Trigonal TaW2C2N from first principles

This crystal was modelled from NbW2C2N (P3m1; itself made from WC by substitution) by replacing Nb by Ta.

How was it computed?
We optimised the atoms and lattice with plane-wave PBEsol, keeping the symmetry. For comparison we relaxed it with the machine-learned potential PET-OMat-S.

Computing times, on virtual CPUs of a shared Intel Xeon (Granite Rapids) server
Method | k-points | One run
PBEsol | 16×16×5 | 62 s on 1 CPU
r2SCAN | 16×16×5 | 53 s on 1 CPU
PET-OMat-S | n/a | under 1 s on 1 CPU
One run is the wall time to compute the 6-atom cell from scratch, at fixed geometry with those k-points, plus any analysis of its bands, orbitals and charges, which differs between methods.

The formation energy's elemental references include diamond-cubic C. The plasma energy is the unscreened one, from the bands' slopes on the Fermi surface, which was sampled on a fine grid of its own, and not on the k-mesh. It is not the plasmon's energy, which is shifted by transitions between bands. Among metals that have been measured, Drude fits to optical data mostly come within 10% of such values for simple and noble metals. They are up to about 40% lower for transition metals and their compounds, and lower still for strongly correlated ones. The mean over directions is a root mean square, and can be far from the value in any one direction: here the values in the basal plane and along c differ by a factor of up to 1.8. Spin-orbit coupling can matter with Ta and W: in tests on metals with 5d elements, it lowered the plasma energy by 5% typically and 17% at most. The resistivity is only the part that phonons cause in a perfect, ordered crystal, by the Boltzmann equation with harmonic phonons and no thermal expansion. In tests, half of 39 compounds measured 1.2 to 2 times PBEsol's, in part from their defects. A third measured more, carbides often several times as much, and a few somewhat less. Spin-orbit coupling is left out, and can matter with Ta or W: in tests with Ta, W, Re, Ir and Pt, leaving it out put the resistivity 4 to 36% low. The mean over directions is the inverse of the mean conductivity, and is near a polycrystal's value.

Where are the atoms?
The crystal is trigonal (P3m1). Its primitive cell in extended XYZ format, in Å:
6
Lattice="2.9098 0 0 -1.4549 2.52 0 0 0 8.5401" pbc="T T T"
C 1.455 0.84 1.478
C 1.455 0.84 4.298
N 1.455 0.84 7.047
Ta 0 0 0.007
W 0 0 2.853
W 0 0 5.667

What is known of its stability?
At 0 K, PBEsol finds no imaginary vibration in a supercell of 108 atoms.

What does the calculation predict?
Property | Method and value
Formation energy (eV/atom) | PBEsol gives −0.541, PET-OMat-S gives −0.458
Volume per atom (Å³) | PBEsol gives 10.44, PET-OMat-S gives 10.74
Resistivity from phonons at 300 K (mean over directions), in μΩ cm | PBEsol gives 29.5
Drude plasma energy (mean over directions), in eV | PBEsol gives 2.37

It has no band gap in PBEsol, and the states at the Fermi level are mainly W d and Ta d.